Relaxed structures: TiMoCo6

In TiMoCo6, every Mo atom was replaced by Nb or W. Each began in the structure of TiMoCo6, and the atoms and the lattice relaxed within its symmetry.

TiMoCo6 (P-6m2), relaxed in optB86b-vdW (VASP):
{"group": "P-6m2", "cell": {"a": 5.047, "c": 4.058}, "sites": [["Co", "3j", 0.1611, 0.3223, 0], ["Co", "3k", 0.319, 0.1595, 0.5], ["Mo", "1d", "1/3", "2/3", 0.5], ["Ti", "1e", "2/3", "1/3", 0]]}

TiNbCo6 (P-6m2), spin-polarized, relaxed in PBEsol (Quantum ESPRESSO) (doubtful):
{"group": "P-6m2", "cell": {"a": 5.075, "c": 4.097}, "sites": [["Co", "3j", 0.1584, 0.3168, 0], ["Co", "3k", 0.3239, 0.1619, 0.5], ["Nb", "1d", "1/3", "2/3", 0.5], ["Ti", "1e", "2/3", "1/3", 0]]}

TiNbCo6 (P-6m2), spin-polarized, relaxed in optB86b-vdW (VASP) (doubtful):
{"group": "P-6m2", "cell": {"a": 5.09, "c": 4.089}, "sites": [["Co", "3j", 0.1577, 0.3153, 0], ["Co", "3k", 0.3196, 0.1598, 0.5], ["Nb", "1d", "1/3", "2/3", 0.5], ["Ti", "1e", "2/3", "1/3", 0]]}

TiNbCo6 (P-6m2), spin-polarized, relaxed in r2SCAN (VASP) (doubtful):
{"group": "P-6m2", "cell": {"a": 5.095, "c": 4.177}, "sites": [["Co", "3j", 0.158, 0.3159, 0], ["Co", "3k", 0.3227, 0.1614, 0.5], ["Nb", "1d", "1/3", "2/3", 0.5], ["Ti", "1e", "2/3", "1/3", 0]]}
